Relaxed structures: MnFePt2Ni2

In MnFePt2Ni2, one Ni atom in 8 was replaced by Co or Au. All runs used one cell of 24 atoms, in which the atoms and the lattice relaxed.

MnFePt2Ni2 (P1), spin-polarized, relaxed in PBEsol:
24
Lattice="0.3558 2.6612 -6.3336 4.4129 -5.3224 0.0393 -4.4126 -5.3221 -0.0391" pbc="T T T"
Ni -1.18 -6.655 -4.315
Pt 1.036 -5.308 -4.258
Ni -1.181 -3.994 -4.315
Ni 3.232 -3.994 -4.276
Pt -3.377 -2.647 -4.298
Pt 1.036 -2.647 -4.258
Ni -1.181 -1.333 -4.315
Pt 1.036 0.014 -4.258
Pt -0.68 -7.97 -2.075
Pt -0.68 -5.309 -2.075
Ni -2.876 -3.994 -2.058
Pt -0.68 -2.647 -2.075
Ni 1.537 -6.656 -2.019
Pt 3.733 -5.309 -2.036
Ni 1.537 -3.995 -2.019
Ni 1.537 -1.333 -2.019
Fe 0 -9.268 0
Fe 0 -6.607 0
Mn -2.206 -5.389 -0.019
Mn 2.207 -5.389 0.02
Fe 0 -3.946 0
Mn -2.206 -2.728 -0.019
Mn 2.207 -2.728 0.02
Fe 0 -1.285 0

MnFePt2Ni2 (P1), spin-polarized, relaxed in r2SCAN (doubtful):
24
Lattice="0.3645 2.7325 -6.3672 4.5066 -5.4661 0.0382 -4.5057 -5.4654 -0.0388" pbc="T T T"
Ni -1.174 -6.851 -4.334
Pt 1.078 -5.459 -4.277
Ni -1.174 -4.118 -4.334
Ni 3.332 -4.119 -4.296
Pt -3.429 -2.726 -4.314
Pt 1.077 -2.726 -4.276
Ni -1.174 -1.386 -4.334
Pt 1.077 0.007 -4.276
Pt -0.712 -8.192 -2.092
Pt -0.712 -5.459 -2.092
Pt 3.794 -5.459 -2.054
Ni -2.967 -4.119 -2.072
Pt -0.712 -2.726 -2.091
Ni 1.539 -6.852 -2.034
Ni 1.539 -4.119 -2.034
Ni 1.539 -1.386 -2.033
Fe 0.001 -9.522 -0.001
Fe 0.001 -6.787 0
Mn -2.253 -5.485 -0.02
Mn 2.253 -5.486 0.019
Fe 0.001 -4.056 0
Mn -2.253 -2.753 -0.019
Mn 2.253 -2.753 0.019
Fe 0 -1.321 0

Co substituting for Ni in MnFePt2Ni2 (P1), 1 in 8, spin-polarized, relaxed in PBEsol:
24
Lattice="0.3469 2.6556 -6.3296 4.418 -5.314 0.0445 -4.4179 -5.3139 -0.0469" pbc="T T T"
Mn -1.854 -2.717 -6.352
Fe 0.342 -3.945 -6.327
Fe 0.33 -1.289 -6.325
Mn -1.859 -0.083 -6.349
Ni -1.187 -6.646 -4.316
Ni -1.189 -3.969 -4.312
Ni 3.231 -4.011 -4.277
Pt -3.382 -2.643 -4.305
Pt 1.033 -2.642 -4.254
Co -1.189 -1.32 -4.313
Pt 1.032 0.01 -4.257
Pt 1.024 -5.301 -4.249
Pt -0.685 -7.96 -2.082
Pt -0.684 -5.302 -2.077
Ni -2.882 -3.991 -2.066
Pt -0.686 -2.641 -2.074
Ni 1.537 -6.653 -2.018
Pt 3.729 -5.301 -2.034
Ni 1.53 -3.984 -2.014
Ni 1.538 -1.328 -2.013
Fe 0.014 -9.252 -0.005
Mn 2.203 -5.379 0.017
Mn 2.212 -2.723 0.023
Fe 0.003 -1.283 -0.003

Co substituting for Ni in MnFePt2Ni2 (P1), 1 in 8, spin-polarized, relaxed in r2SCAN (doubtful):
24
Lattice="0.3762 2.7258 -6.3833 4.5098 -5.4783 0.0195 -4.4956 -5.4666 -0.0361" pbc="T T T"
Fe 0.414 -4.091 -6.39
Mn 2.634 -0.049 -6.368
Fe 0.382 1.393 -6.383
Ni -1.215 -6.837 -4.31
Pt 1.045 -5.466 -4.311
Ni -1.208 -4.13 -4.34
Ni 3.298 -4.124 -4.317
Pt -3.455 -2.732 -4.343
Pt 1.043 -2.731 -4.32
Pt 1.038 0.001 -4.321
Co -1.242 -1.355 -4.243
Pt -0.653 -8.202 -2.091
Ni 1.601 -6.849 -2.086
Pt -0.643 -5.48 -2.107
Pt 3.855 -5.472 -2.067
Ni -2.905 -4.137 -2.094
Ni 1.596 -4.131 -2.067
Pt -0.669 -2.74 -2.078
Ni 1.591 -1.399 -2.06
Fe 0 -9.555 -0.015
Mn 2.241 -8.222 -0.007
Mn -2.213 -5.488 -0.038
Mn 2.281 -5.48 -0.003
Fe -0.005 -4.085 -0.031

Au substituting for Ni in MnFePt2Ni2 (P1), 1 in 8, spin-polarized, relaxed in PBEsol:
24
Lattice="0.3199 2.6828 -6.377 4.4717 -5.3541 0.0728 -4.4831 -5.3636 -0.0676" pbc="T T T"
Fe 0.29 -6.645 -6.367
Fe 0.291 -3.936 -6.373
Fe 0.318 1.356 -6.361
Mn 2.565 -2.75 -6.334
Au -1.261 -1.343 -4.352
Pt 0.902 -8.044 -4.295
Ni -1.257 -6.697 -4.335
Pt 0.908 -5.317 -4.303
Ni -1.261 -4.015 -4.34
Ni 3.222 -4.023 -4.252
Pt 1.076 -2.684 -4.27
Pt 1.072 0.029 -4.273
Pt -0.691 -8.018 -2.071
Pt -0.703 -5.343 -2.08
Ni -2.912 -4.001 -2.11
Ni 1.549 -6.679 -2.029
Pt 3.827 -5.329 -1.957
Ni 1.584 -4.042 -2.041
Pt -0.657 -2.689 -2.032
Ni 1.566 -1.358 -2.034
Mn -2.308 -5.464 -0.093
Mn 2.162 -8.032 -0.024
Fe 0.115 -4.002 -0.025
Mn 2.252 -2.742 0.032

Au substituting for Ni in MnFePt2Ni2 (P1), 1 in 8, spin-polarized, relaxed in r2SCAN (doubtful):
24
Lattice="0.3442 2.7653 -6.4037 4.5673 -5.4855 0.0748 -4.5999 -5.5124 -0.0498" pbc="T T T"
Fe 0.33 -6.813 -6.369
Fe 0.312 1.367 -6.378
Mn 2.648 -2.737 -6.343
Pt 0.874 -8.264 -4.297
Ni -1.304 -6.886 -4.32
Pt 0.912 -5.442 -4.32
Ni -1.306 -4.131 -4.345
Pt 1.08 -2.751 -4.289
Au -1.32 -1.387 -4.321
Pt 1.098 0.032 -4.303
Ni 3.281 -4.13 -4.231
Ni -2.945 -4.066 -2.166
Pt -0.702 -8.227 -2.051
Pt -0.706 -5.482 -2.069
Ni 1.648 -4.144 -2.075
Ni 1.624 -1.402 -2.07
Ni 1.576 -6.864 -2.022
Pt -0.629 -2.766 -2.02
Pt 3.96 -5.453 -1.939
Mn -2.418 -5.537 -0.102
Mn 2.229 -8.226 -0.005
Fe -0.045 -6.807 0.009
Fe 0.056 -4.144 0.003
Mn 2.295 -2.77 0.017
